Relaxed structures: V2O5

Sheets with different numbers of (001) layers were taken from layered V2O5, stacked as in the bulk. Each sheet stands free in vacuum, and its atoms and in-plane lattice relaxed.

V2O5 (Pmmn), relaxed in PBE+D3(BJ) (GPAW):
{"group": "Pmmn", "origin": 2, "cell": {"a": 3.56, "b": 11.625, "c": 4.391}, "sites": [["O", "2a", 0.25, 0.25, 0.0028], ["O", "4e", 0.25, 0.105, 0.4739], ["O", "4e", 0.25, 0.5688, 0.9967], ["V", "4e", 0.25, 0.102, 0.113]]}

A sheet of V2O5 (Pmmn), 1 layer, relaxed in PBE+D3(BJ) (GPAW):
14
Lattice="11.3317 0 0 0 3.5794 0 0 0 17.2329" pbc="T T F"
O 3.914 1.79 6.422
O 7.417 1.79 6.422
V 3.947 1.79 7.997
V 7.385 1.79 7.997
O 3.616 0 8.536
O 7.716 0 8.536
O 5.666 1.79 8.507
O 0 0 8.726
O 2.05 1.79 8.697
O 9.282 1.79 8.697
V 1.719 0 9.236
V 9.613 0 9.236
O 1.751 0 10.811
O 9.58 0 10.811

A sheet of V2O5 (Pmmn), 2 layers, relaxed in PBE+D3(BJ) (GPAW):
28
Lattice="11.4522 0 0 0 3.5703 0 0 0 21.9953" pbc="T T F"
O 3.953 1.785 6.617
O 7.499 1.785 6.617
V 3.994 1.785 8.191
V 7.458 1.785 8.191
O 5.726 1.785 8.632
O 0 0 8.723
O 3.616 0 8.705
O 7.837 0 8.705
O 2.034 1.785 8.797
O 9.419 1.785 8.797
V 1.695 0 9.311
V 9.758 0 9.311
O 1.627 0 10.893
O 9.825 0 10.893
O 4.099 1.785 11.102
O 7.353 1.785 11.102
V 4.032 1.785 12.684
V 7.421 1.785 12.684
O 3.693 0 13.198
O 7.76 0 13.198
O 2.11 1.785 13.29
O 5.726 1.785 13.272
O 9.342 1.785 13.29
O 0 0 13.363
V 1.732 0 13.804
V 9.72 0 13.804
O 1.773 0 15.379
O 9.679 0 15.379
